Relaxed structures: Mg2B

Films of Mg2B with (11-20) faces were cut to different thicknesses. Each has the bulk's composition, and bare surfaces. The in-plane lattice was held at the bulk's, and all atoms relaxed.

The (11-20) surface of Mg2B (P-3m1), 6.3 Å film, relaxed in r2SCAN:
24
Lattice="11.1124 0 0 0 5.4417 0 0 0 17.7058" pbc="T T F"
Mg 1.507 2.723 6.303
Mg 9.606 2.719 6.303
Mg 6.847 0.943 6.518
Mg 4.265 4.498 6.518
B 11.106 0.805 6.689
B 0.006 4.637 6.689
Mg 4.266 1.829 7.938
Mg 6.847 3.612 7.938
Mg 9.375 0.003 8.065
B 0.007 1.843 8.074
B 11.105 3.599 8.074
Mg 1.737 5.439 8.065
B 11.105 0.878 9.632
Mg 1.737 2.718 9.641
Mg 9.375 2.723 9.641
B 0.007 4.564 9.632
Mg 6.847 0.892 9.768
Mg 4.266 4.55 9.768
B 0.006 1.916 11.017
B 11.106 3.525 11.017
Mg 4.265 1.778 11.188
Mg 6.847 3.664 11.188
Mg 1.507 0.002 11.403
Mg 9.606 5.44 11.403

The (11-20) surface of Mg2B (P-3m1), 6.3 Å film, relaxed in PBEsol:
24
Lattice="11.0823 0 0 0 5.4336 0 0 0 17.7058" pbc="T T F"
Mg 1.504 2.716 6.304
Mg 9.578 2.717 6.304
Mg 6.838 0.942 6.512
Mg 4.245 4.492 6.512
B 11.078 0.806 6.691
B 0.004 4.627 6.691
Mg 4.252 1.826 7.939
Mg 6.831 3.607 7.939
Mg 1.733 -0.001 8.07
Mg 9.349 0.001 8.07
B 0.005 1.842 8.079
B 11.077 3.592 8.079
B 11.077 0.875 9.626
Mg 1.733 2.716 9.635
Mg 9.349 2.717 9.635
B 0.005 4.558 9.626
Mg 6.831 0.891 9.767
Mg 4.252 4.543 9.767
B 0.004 1.91 11.015
B 11.078 3.523 11.015
Mg 4.245 1.775 11.193
Mg 6.838 3.658 11.193
Mg 1.504 -0.001 11.401
Mg 9.578 0.001 11.401

The (11-20) surface of Mg2B (P-3m1), 7.8 Å film, relaxed in r2SCAN:
30
Lattice="11.1124 0 0 0 5.4417 0 0 0 19.2744" pbc="T T F"
Mg 1.485 2.727 6.3
Mg 9.628 2.715 6.3
Mg 6.805 0.948 6.417
Mg 4.307 4.494 6.417
B 11.107 0.8 6.679
B 0.005 4.641 6.679
Mg 4.24 1.833 7.91
Mg 6.873 3.609 7.91
Mg 9.373 0.011 8.047
Mg 1.739 5.431 8.047
B 0.013 1.841 8.102
B 11.1 3.6 8.102
Mg 6.801 0.903 9.637
B 11.103 0.881 9.637
Mg 1.703 2.725 9.637
Mg 9.409 2.717 9.637
Mg 4.312 4.538 9.637
B 0.009 4.56 9.637
Mg 9.373 0.011 11.227
B 0.013 1.841 11.172
B 11.1 3.6 11.172
Mg 1.739 5.431 11.227
Mg 4.24 1.833 11.365
Mg 6.873 3.609 11.365
B 11.107 0.8 12.596
B 0.005 4.641 12.596
Mg 6.805 0.948 12.857
Mg 4.307 4.494 12.857
Mg 1.485 2.727 12.975
Mg 9.628 2.715 12.975

The (11-20) surface of Mg2B (P-3m1), 7.8 Å film, relaxed in PBEsol:
30
Lattice="11.0823 0 0 0 5.4336 0 0 0 19.2744" pbc="T T F"
Mg 1.483 2.72 6.301
Mg 9.599 2.714 6.301
Mg 6.805 0.932 6.404
Mg 4.278 4.502 6.404
B 11.078 0.802 6.686
B 0.005 4.631 6.686
Mg 4.228 1.834 7.901
Mg 6.855 3.6 7.901
Mg 9.348 0.008 8.056
B 0.01 1.84 8.107
B 11.072 3.594 8.107
Mg 1.734 5.426 8.056
Mg 6.782 0.903 9.637
B 11.078 0.879 9.637
Mg 1.7 2.72 9.637
Mg 9.382 2.714 9.637
Mg 4.3 4.531 9.637
B 0.004 4.554 9.637
Mg 9.348 0.008 11.218
B 0.01 1.84 11.167
B 11.072 3.594 11.167
Mg 1.734 5.426 11.218
Mg 4.228 1.834 11.374
Mg 6.855 3.6 11.374
B 11.078 0.802 12.589
B 0.005 4.631 12.589
Mg 6.805 0.932 12.87
Mg 4.278 4.502 12.87
Mg 1.483 2.72 12.974
Mg 9.599 2.714 12.974

The (11-20) surface of Mg2B (P-3m1), 9.4 Å film, relaxed in r2SCAN:
36
Lattice="11.1124 0 0 0 5.4417 0 0 0 20.843" pbc="T T F"
Mg 1.484 2.732 6.292
Mg 9.628 2.709 6.292
Mg 6.826 0.914 6.448
Mg 4.287 4.528 6.448
B 11.1 0.805 6.683
B 0.012 4.636 6.683
Mg 4.238 1.852 7.92
Mg 6.874 3.589 7.92
Mg 1.723 0 8.059
Mg 9.39 0 8.059
B 0.011 1.841 8.092
B 11.101 3.601 8.092
Mg 6.829 0.889 9.61
Mg 1.684 2.728 9.625
Mg 9.428 2.714 9.625
Mg 4.284 4.553 9.61
B 11.097 0.887 9.655
B 0.015 4.555 9.655
Mg 1.684 0.007 11.218
B 0.015 1.834 11.188
Mg 4.284 1.832 11.233
Mg 6.829 3.61 11.233
B 11.097 3.608 11.188
Mg 9.428 5.435 11.218
B 11.101 0.88 12.751
Mg 1.723 2.72 12.784
Mg 9.39 2.721 12.784
B 0.011 4.562 12.751
Mg 6.874 0.869 12.923
Mg 4.238 4.573 12.923
B 0.012 1.916 14.16
B 11.1 3.526 14.16
Mg 4.287 1.807 14.395
Mg 6.826 3.635 14.395
Mg 1.484 0.012 14.551
Mg 9.628 5.43 14.551

The (11-20) surface of Mg2B (P-3m1), 9.4 Å film, relaxed in PBEsol:
36
Lattice="11.0823 0 0 0 5.4336 0 0 0 20.843" pbc="T T F"
Mg 1.479 2.724 6.287
Mg 9.603 2.71 6.287
Mg 6.82 0.907 6.424
Mg 4.262 4.527 6.424
B 11.072 0.807 6.687
B 0.01 4.626 6.687
Mg 4.224 1.85 7.899
Mg 6.858 3.584 7.899
Mg 1.718 0 8.065
Mg 9.364 0 8.065
B 0.008 1.839 8.099
B 11.074 3.594 8.099
Mg 6.808 0.894 9.601
Mg 1.681 2.722 9.627
Mg 9.401 2.712 9.627
Mg 4.275 4.539 9.601
B 11.072 0.885 9.655
B 0.01 4.548 9.655
Mg 1.681 0.005 11.216
B 0.01 1.831 11.188
Mg 4.275 1.823 11.242
Mg 6.808 3.611 11.242
B 11.072 3.602 11.188
Mg 9.401 5.429 11.216
B 11.074 0.878 12.744
B 0.008 4.556 12.744
Mg 1.718 2.717 12.778
Mg 9.364 2.717 12.778
Mg 6.858 0.867 12.944
Mg 4.224 4.567 12.944
B 0.01 1.909 14.155
B 11.072 3.524 14.155
Mg 4.262 1.81 14.419
Mg 6.82 3.623 14.419
Mg 1.479 0.007 14.556
Mg 9.603 5.427 14.556
